Relaxed structures: KB3H8

One point defect at a time was put into KB3H8: B vacancy (4-fold site); K vacancy. The perfect cell has 72 atoms. Its lattice was held, and the atoms relaxed.

KB3H8 (Cmcm), relaxed in PBEsol (GPAW):
{"group": "Cmcm", "cell": {"a": 7.07, "b": 7.804, "c": 7.92}, "sites": [["B", "4c", 0, 0.414, 0.25], ["B", "8f", 0, 0.2187, 0.1377], ["H", "8f", 0, 0.3671, 0.0711], ["H", "8g", 0.1441, 0.499, 0.25], ["H", "16h", 0.1456, 0.1555, 0.0843], ["K", "4c", 0, 0.163, 0.75]]}

A neutral K vacancy in KB3H8 (Cmcm), 72-atom cell, relaxed in r2SCAN (VASP) (doubtful):
{"group": "Amm2", "cell": {"a": 8.027, "b": 21.595, "c": 7.941}, "sites": [["B", "2a", 0, 0, 0.2564], ["B", "2b", 0.5, 0, 0.0787], ["B", "4c", 0.1104, 0, 0.4495], ["B", "4c", 0.3905, 0, 0.887], ["B", "4d", 0, 0.168, 0.754], ["B", "4e", 0.5, 0.1673, 0.5778], ["B", "8f", 0.1112, 0.1671, 0.947], ["B", "8f", 0.3886, 0.1654, 0.3854], ["H", "4c", 0.1768, 0, 0.3058], ["H", "4c", 0.3219, 0, 0.029], ["H", "4d", 0, 0.0464, 0.1732], ["H", "4d", 0, 0.1218, 0.67], ["H", "4d", 0, 0.216, 0.6766], ["H", "4e", 0.5, 0.0468, 0.1608], ["H", "4e", 0.5, 0.1209, 0.6618], ["H", "4e", 0.5, 0.2147, 0.657], ["H", "8f", 0.1621, 0.1196, 0.0104], ["H", "8f", 0.163, 0.0465, 0.5173], ["H", "8f", 0.1654, 0.214, 0.0104], ["H", "8f", 0.1758, 0.1663, 0.8024], ["H", "8f", 0.3235, 0.167, 0.5297], ["H", "8f", 0.3344, 0.046, 0.818], ["H", "8f", 0.3361, 0.2117, 0.3183], ["H", "8f", 0.3366, 0.1174, 0.3264], ["K", "2b", 0.5, 0, 0.5044], ["K", "4d", 0, 0.1608, 0.332], ["K", "4e", 0.5, 0.1637, 0.0005]]}

A neutral K vacancy in KB3H8 (Cmcm), 72-atom cell, relaxed in PBEsol (GPAW):
{"group": "Amm2", "cell": {"a": 7.92, "b": 21.209, "c": 7.804}, "sites": [["B", "2a", 0, 0, 0.7525], ["B", "2b", 0.5, 0, 0.9202], ["B", "4c", 0.1102, 0, 0.5579], ["B", "4c", 0.3886, 0, 0.1155], ["B", "4d", 0, 0.1674, 0.2489], ["B", "4e", 0.5, 0.1678, 0.4146], ["B", "8f", 0.1119, 0.1661, 0.0536], ["B", "8f", 0.3884, 0.1658, 0.61], ["H", "4c", 0.1802, 0, 0.7041], ["H", "4c", 0.321, 0, 0.9675], ["H", "4d", 0, 0.0479, 0.8379], ["H", "4d", 0, 0.1195, 0.3348], ["H", "4d", 0, 0.2158, 0.3323], ["H", "4e", 0.5, 0.0472, 0.8319], ["H", "4e", 0.5, 0.1203, 0.3272], ["H", "4e", 0.5, 0.217, 0.3341], ["H", "8f", 0.1657, 0.1171, 0.9927], ["H", "8f", 0.1667, 0.214, 0.9869], ["H", "8f", 0.1695, 0.0472, 0.4891], ["H", "8f", 0.1788, 0.1672, 0.2017], ["H", "8f", 0.3217, 0.1662, 0.4619], ["H", "8f", 0.3325, 0.2135, 0.6775], ["H", "8f", 0.3341, 0.0479, 0.1835], ["H", "8f", 0.335, 0.1166, 0.6715], ["K", "2a", 0, 0, 0.1764], ["K", "4d", 0, 0.1628, 0.6694], ["K", "4e", 0.5, 0.1598, 0.9945]]}
